Relaxed structures: Rh2Pd

One point defect at a time was put into Rh2Pd: Rh vacancy; Pd vacancy; B interstitial. The perfect cell has 27 atoms. Its lattice was held, and the atoms relaxed.

A neutral Rh vacancy in Rh2Pd (P-3m1), 27-atom cell, relaxed in r2SCAN:
{"group": "R3m", "cell": {"a": 8.14, "c": 19.914}, "sites": [["Pd", "9b", 0.22, 0.11, 0.113], ["Pd", "9b", 0.222, 0.444, 0.1117], ["Pd", "9b", 0.2221, 0.4441, 0.4442], ["Rh", "3a", 0, 0, 0.5584], ["Rh", "3a", 0, 0, 0.8897], ["Rh", "9b", 0.1069, 0.2138, 0.3287], ["Rh", "9b", 0.1103, 0.5551, 0.6643], ["Rh", "9b", 0.1105, 0.221, 0.6641], ["Rh", "18c", 0.0045, 0.3373, 0.8916]]}

A neutral Rh vacancy in Rh2Pd (P-3m1), 27-atom cell, relaxed in PBEsol:
{"group": "R3m", "cell": {"a": 8.092, "c": 19.781}, "sites": [["Pd", "9b", 0.11, 0.2199, 0.887], ["Pd", "9b", 0.1106, 0.5553, 0.8892], ["Pd", "9b", 0.1106, 0.5553, 0.2218], ["Rh", "3a", 0, 0, 0.1105], ["Rh", "3a", 0, 0, 0.4418], ["Rh", "9b", 0.215, 0.1075, 0.671], ["Rh", "9b", 0.2214, 0.1107, 0.3355], ["Rh", "9b", 0.2218, 0.4435, 0.6687], ["Rh", "18c", 0.0005, 0.3305, 0.7753]]}

A neutral Pd vacancy in Rh2Pd (P-3m1), 27-atom cell, relaxed in r2SCAN:
{"group": "R-3m", "cell": {"a": 8.14, "c": 19.914}, "sites": [["Pd", "6c", 0, 0, 0.3338], ["Pd", "18f", 0, 0.3251, 0], ["Rh", "18h", 0.1102, 0.2204, 0.1129], ["Rh", "18h", 0.1108, 0.5554, 0.4463], ["Rh", "18h", 0.1111, 0.2222, 0.4458]]}

A neutral Pd vacancy in Rh2Pd (P-3m1), 27-atom cell, relaxed in PBEsol:
{"group": "R-3m", "cell": {"a": 8.092, "c": 19.781}, "sites": [["Pd", "6c", 0, 0, 0.3338], ["Pd", "18f", 0, 0.3256, 0], ["Rh", "18h", 0.1102, 0.2204, 0.1127], ["Rh", "18h", 0.1107, 0.5554, 0.4461], ["Rh", "18h", 0.111, 0.5555, 0.1124]]}

A neutral B interstitial in Rh2Pd (P-3m1), 27-atom cell, relaxed in r2SCAN:
{"group": "R3m", "cell": {"a": 8.14, "c": 19.914}, "sites": [["B", "3a", 0, 0, 0.2811], ["Pd", "9b", 0.1026, 0.5513, 0.8857], ["Pd", "9b", 0.1103, 0.2206, 0.8885], ["Pd", "9b", 0.1111, 0.2222, 0.5558], ["Rh", "3a", 0, 0, 0.1068], ["Rh", "3a", 0, 0, 0.4439], ["Rh", "3a", 0, 0, 0.7762], ["Rh", "9b", 0.2147, 0.4294, 0.005], ["Rh", "9b", 0.2198, 0.1099, 0.6688], ["Rh", "9b", 0.2209, 0.4417, 0.6679], ["Rh", "18c", 0.0035, 0.3364, 0.4426]]}

A neutral B interstitial in Rh2Pd (P-3m1), 27-atom cell, relaxed in PBEsol:
{"group": "R3m", "cell": {"a": 8.092, "c": 19.781}, "sites": [["B", "3a", 0, 0, 0.0527], ["Pd", "9b", 0.2177, 0.4353, 0.781], ["Pd", "9b", 0.2206, 0.1103, 0.4447], ["Pd", "9b", 0.2222, 0.4444, 0.4442], ["Rh", "3a", 0, 0, 0.2261], ["Rh", "3a", 0, 0, 0.557], ["Rh", "3a", 0, 0, 0.8893], ["Rh", "9b", 0.0961, 0.5481, 0.6618], ["Rh", "9b", 0.1087, 0.5543, 0.9988], ["Rh", "9b", 0.1099, 0.2198, 0.6648], ["Rh", "18c", 0.0004, 0.3303, 0.5573]]}
